Relaxed structures: TiSnSe4

In a sheet of TiSnSe4, every Ti atom was replaced by Mo, Hf or W. Each began in the structure of TiSnSe4, and the atoms and the in-plane lattice relaxed within its symmetry.

A sheet of MoSnSe4, unstable to distortion according to a learned potential, relaxed in PBEsol (GPAW):
6
Lattice="6.8097 0 0 0 3.4481 0 0 0 16.2047" pbc="T T F"
Se 1.944 0 6.54
Se 5.689 1.724 6.594
Mo 0 0 8.102
Sn 3.405 1.724 8.102
Se 1.121 1.724 9.611
Se 4.865 0 9.665

A sheet of WSnSe4, unstable to distortion according to a learned potential, relaxed in PBEsol (GPAW):
6
Lattice="6.7972 0 0 0 3.5304 0 0 0 16.2107" pbc="T T F"
Se 1.955 0 6.564
Se 5.715 1.765 6.609
W 0 0 8.105
Sn 3.399 1.765 8.105
Se 4.842 0 9.647
Se 1.082 1.765 9.602

A sheet of HfSnSe4, held on the lattice of TiSnSe4, relaxed in PBEsol (GPAW):
6
Lattice="6.5126 0 0 0 3.5831 0 0 0 16.1239" pbc="T T F"
Se 2.119 0 6.44
Se 5.465 1.792 6.43
Hf 0 0 8.062
Sn 3.256 1.792 8.062
Se 4.394 0 9.684
Se 1.048 1.792 9.694
